Trigonal NbW2MoTe8 from first principles

The starting structure is that of WTe2 (P6_3/mmc), with 1/4 of the W replaced by Mo and 1/4 of the W replaced by Nb in one ordered arrangement.

Our DFT code relaxed the cell in r2SCAN+rVV10, with our DFT code's soft PAW datasets, plane waves to 500 eV, Gaussian smearing of 0.1 eV. That geometry also served for the hybrid HSE06 (our DFT code). A copy was also relaxed with rVV10 (our DFT code).

Computing times, on virtual CPUs of a shared AMD EPYC server
Method | k-points | One run
r2SCAN+rVV10 (our DFT code) | 10×10×1 | 94 s on 1 CPU
r2SCAN+rVV10 (VASP) | 10×10×1 | not given
rVV10 (our DFT code) | 10×10×1 | 49 s on 1 CPU
r2SCAN (our DFT code) | 10×10×1 | 57 s on 1 CPU
MS0 (VASP) | 10×10×1 | not given
HSE06 (our DFT code) | 10×10×1 | 74 s on 8 CPUs
One run is the wall time to compute the 12-atom cell from scratch, at fixed geometry with those k-points, plus any analysis of its bands, orbitals and charges, which differs between methods.

HSE06 tends to make a metal's bands too wide and its moments too large, so a GGA is often nearer to measurement. The density of states is a broadened average over interpolated bands, and can be 20% or more from the value at the Fermi level itself.

The crystal is trigonal, P3m1 (No. 156), with a = 3.575 Å, c = 28.266 Å. Its sites are Nb 1c (2/3, 1/3, 0.8747); Mo 1b (1/3, 2/3, 0.6249); Te 1b (1/3, 2/3, 0.4383), 1c (2/3, 1/3, 0.0621), 1c (2/3, 1/3, 0.1884), 1b (1/3, 2/3, 0.3120), 1b (1/3, 2/3, 0.9406), 1c (2/3, 1/3, 0.5618), 1c (2/3, 1/3, 0.6879), 1b (1/3, 2/3, 0.8088); W 1b (1/3, 2/3, 0.1252), 1c (2/3, 1/3, 0.3752).

Formation energy (eV/atom): r2SCAN+rVV10 gives −0.243, rVV10 gives −0.118
Volume per atom (Å³): r2SCAN+rVV10 gives 26.08, rVV10 gives 26.98
Bulk modulus (GPa): r2SCAN+rVV10 gives 39, rVV10 gives 39
Density of states within 0.4 eV of E_F (states/eV per atom): r2SCAN+rVV10 gives 0.30, HSE06 gives 0.24, rVV10 gives 0.35
Shear modulus (GPa): r2SCAN+rVV10 gives 29, rVV10 gives 25
Highest phonon at Γ (cm⁻¹): rVV10 gives 265

It has no band gap in r2SCAN+rVV10, and the states at the Fermi level are mainly Nb d and Te p. It has none in HSE06 either.

At 0 K, rVV10 finds no imaginary vibration at the zone centre.